Relaxed structures: WMo2Ru

In WMo2Ru, every Mo atom was replaced by Si, V or Ge. Each began in the structure of WMo2Ru, and the atoms and the lattice relaxed within its symmetry.

WMo2Ru (Fm-3m), relaxed in PBEsol (VASP):
{"group": "Fm-3m", "cell": {"a": 6.222}, "sites": [["Mo", "8c", 0.25, 0.25, 0.25], ["Ru", "4b", 0, 0, 0.5], ["W", "4a", 0, 0, 0]]}

WMo2Ru (Fm-3m), relaxed in r2SCAN (VASP):
{"group": "Fm-3m", "cell": {"a": 6.261}, "sites": [["Mo", "8c", 0.25, 0.25, 0.25], ["Ru", "4b", 0, 0, 0.5], ["W", "4a", 0, 0, 0]]}

WSi2Ru (Fm-3m), unstable to distortion according to a learned potential, relaxed in PBE (GPAW):
{"group": "Fm-3m", "cell": {"a": 6.008}, "sites": [["Ru", "4b", 0, 0, 0.5], ["Si", "8c", 0.25, 0.25, 0.25], ["W", "4a", 0, 0, 0]]}

WSi2Ru (Fm-3m), unstable to distortion according to a learned potential, relaxed in r2SCAN (VASP):
{"group": "Fm-3m", "cell": {"a": 5.957}, "sites": [["Ru", "4b", 0, 0, 0.5], ["Si", "8c", 0.25, 0.25, 0.25], ["W", "4a", 0, 0, 0]]}

WV2Ru (Fm-3m), relaxed in PBE (GPAW):
{"group": "Fm-3m", "cell": {"a": 6.091}, "sites": [["Ru", "4b", 0, 0, 0.5], ["V", "8c", 0.25, 0.25, 0.25], ["W", "4a", 0, 0, 0]]}

WV2Ru (Fm-3m), relaxed in r2SCAN (VASP):
{"group": "Fm-3m", "cell": {"a": 6.059}, "sites": [["Ru", "4b", 0, 0, 0.5], ["V", "8c", 0.25, 0.25, 0.25], ["W", "4a", 0, 0, 0]]}

WGe2Ru (Fm-3m), relaxed in PBEsol (VASP):
{"group": "Fm-3m", "cell": {"a": 6.114}, "sites": [["Ge", "8c", 0.25, 0.25, 0.25], ["Ru", "4b", 0, 0, 0.5], ["W", "4a", 0, 0, 0]]}

WGe2Ru (Fm-3m), relaxed in PBE (GPAW):
{"group": "Fm-3m", "cell": {"a": 6.186}, "sites": [["Ge", "8c", 0.25, 0.25, 0.25], ["Ru", "4b", 0, 0, 0.5], ["W", "4a", 0, 0, 0]]}

WV2Ru (Fm-3m), held on the lattice of WMo2Ru, relaxed in PBEsol (VASP):
{"group": "Fm-3m", "cell": {"a": 6.222}, "sites": [["Ru", "4b", 0, 0, 0.5], ["V", "8c", 0.25, 0.25, 0.25], ["W", "4a", 0, 0, 0]]}

WV2Ru (Fm-3m), held on the lattice of WMo2Ru, relaxed in PBE (GPAW):
{"group": "Fm-3m", "cell": {"a": 6.281}, "sites": [["Ru", "4b", 0, 0, 0.5], ["V", "8c", 0.25, 0.25, 0.25], ["W", "4a", 0, 0, 0]]}

WV2Ru (Fm-3m), held on the lattice of WMo2Ru, relaxed in r2SCAN (VASP):
{"group": "Fm-3m", "cell": {"a": 6.261}, "sites": [["Ru", "4b", 0, 0, 0.5], ["V", "8c", 0.25, 0.25, 0.25], ["W", "4a", 0, 0, 0]]}
